Relaxed structures: Mn3Sn

Biaxial strain was applied to Mn3Sn in the (0001) plane. Positive strain is tensile. The atoms and the rest of the lattice relaxed, so that the only stress is the imposed one.

Mn3Sn (P63/mmc), -0.8% biaxial strain in the (0001) plane, spin-polarized, relaxed in PBEsol:
{"group": "P6_3/mmc", "cell": {"a": 5.323, "c": 4.268}, "sites": [["Mn", "6h", 0.1517, 0.3034, 0.25], ["Sn", "2d", "1/3", "2/3", 0.75]]}

Mn3Sn (P63/mmc), +0.8% biaxial strain in the (0001) plane, spin-polarized, relaxed in PBEsol:
{"group": "P6_3/mmc", "cell": {"a": 5.408, "c": 4.23}, "sites": [["Mn", "6h", 0.1502, 0.3003, 0.25], ["Sn", "2d", "1/3", "2/3", 0.75]]}

Mn3Sn (P63/mmc), +1.6% biaxial strain in the (0001) plane, spin-polarized, relaxed in PBEsol:
{"group": "P6_3/mmc", "cell": {"a": 5.451, "c": 4.21}, "sites": [["Mn", "6h", 0.1493, 0.2987, 0.25], ["Sn", "2d", "1/3", "2/3", 0.75]]}

Mn3Sn (P63/mmc), +1.6% biaxial strain in the (0001) plane, other dimensions held, spin-polarized, relaxed in PBEsol:
{"group": "P6_3/mmc", "cell": {"a": 5.451, "c": 4.249}, "sites": [["Mn", "6h", 0.1494, 0.2987, 0.25], ["Sn", "2d", "1/3", "2/3", 0.75]]}
